Relaxed structures: As5P

Biaxial strain was applied to a sheet of As5P in its plane. Positive strain is tensile. Only the atoms relaxed in the strained cells.

A sheet of As5P, relaxed in PBEsol (GPAW):
12
Lattice="13.1251 0 0 0 3.6461 0 0 0 15.57" pbc="T T F"
As 12.273 0.912 6.484
As 0.852 2.735 6.484
As 3.768 0.912 6.64
As 9.357 2.735 6.64
P 7.786 0.912 6.779
P 5.339 2.735 6.779
As 11.786 0.912 8.901
As 1.339 2.735 8.901
As 3.021 0.912 9
As 10.104 2.735 9
As 7.415 0.912 9.086
As 5.71 2.735 9.086

A sheet of As5P, relaxed in r2SCAN (VASP) (doubtful: it relaxed to a cell whose proportions differ from the given one's by over 8%):
12
Lattice="14.389 0 0 0 3.5705 0 0 0 15.57" pbc="T T F"
As 13.543 0.893 6.553
As 0.846 2.678 6.553
As 4.112 0.893 6.667
As 10.277 2.678 6.667
P 8.716 0.893 6.752
P 5.673 2.678 6.752
As 12.832 0.893 8.926
As 1.557 2.678 8.926
As 3.236 0.893 8.993
As 8.042 0.893 8.998
As 6.347 2.678 8.998
As 11.153 2.678 8.993

A sheet of As5P, relaxed in LDA (CP2K):
12
Lattice="12.7448 0 0 0 3.6454 0 0 0 15.57" pbc="T T F"
As 11.898 0.911 6.523
As 0.846 2.734 6.523
As 3.588 0.911 6.655
P 7.589 0.911 6.727
P 5.155 2.734 6.727
As 9.157 2.734 6.655
As 11.463 0.911 8.935
As 1.281 2.734 8.935
As 2.954 0.911 9.034
As 7.218 0.911 9.016
As 5.526 2.734 9.016
As 9.791 2.734 9.034

A sheet of As5P, +0.75% biaxial strain in its plane, relaxed in PBEsol (GPAW):
12
Lattice="13.2184 0 0 0 3.6741 0 0 0 15.57" pbc="T T F"
As 12.369 0.919 6.495
As 0.85 2.756 6.495
As 3.797 0.919 6.641
As 9.421 2.756 6.641
P 7.853 0.919 6.772
P 5.365 2.756 6.772
As 11.858 0.919 8.907
As 1.361 2.756 8.907
As 3.04 0.919 8.998
As 10.178 2.756 8.998
As 7.459 0.919 9.076
As 5.759 2.756 9.076

A sheet of As5P, +1.5% biaxial strain in its plane, relaxed in PBEsol (GPAW):
12
Lattice="13.3168 0 0 0 3.7014 0 0 0 15.57" pbc="T T F"
As 12.47 0.925 6.502
As 0.847 2.776 6.502
As 3.833 0.925 6.642
As 9.484 2.776 6.642
P 7.919 0.925 6.771
P 5.398 2.776 6.771
As 11.934 0.925 8.909
As 1.383 2.776 8.909
As 3.06 0.925 8.995
As 10.257 2.776 8.995
As 7.507 0.925 9.071
As 5.81 2.776 9.071

A sheet of As5P, +3% biaxial strain in its plane, relaxed in PBEsol (GPAW):
12
Lattice="13.5136 0 0 0 3.7561 0 0 0 15.57" pbc="T T F"
As 12.671 0.939 6.508
As 0.842 2.817 6.508
As 3.915 0.939 6.644
As 9.599 2.817 6.644
P 8.042 0.939 6.778
P 5.472 2.817 6.778
As 12.086 0.939 8.904
As 1.428 2.817 8.904
As 3.097 0.939 8.983
As 10.416 2.817 8.983
As 7.601 0.939 9.073
As 5.912 2.817 9.073

A sheet of As5P, +3% biaxial strain in its plane, relaxed in r2SCAN (VASP) (doubtful: it relaxed to a cell whose proportions differ from the given one's by over 8%):
12
Lattice="14.8253 0 0 0 3.6772 0 0 0 15.57" pbc="T T F"
As 13.986 0.919 6.582
As 0.839 2.758 6.582
As 4.257 0.919 6.677
As 10.568 2.758 6.677
P 9.016 0.919 6.753
P 5.809 2.758 6.753
As 13.18 0.919 8.926
As 1.646 2.758 8.926
As 3.314 0.919 8.979
As 8.255 0.919 8.973
As 6.57 2.758 8.973
As 11.511 2.758 8.979

A sheet of As5P, +3% biaxial strain in its plane, relaxed in LDA (CP2K):
12
Lattice="13.1263 0 0 0 3.7549 0 0 0 15.57" pbc="T T F"
As 12.288 0.939 6.554
As 0.838 2.816 6.554
As 3.712 0.939 6.653
P 7.857 0.939 6.715
P 5.27 2.816 6.715
As 9.414 2.816 6.653
As 3.023 0.939 9.022
As 7.403 0.939 8.993
As 11.766 0.939 8.951
As 1.36 2.816 8.951
As 5.723 2.816 8.993
As 10.103 2.816 9.022
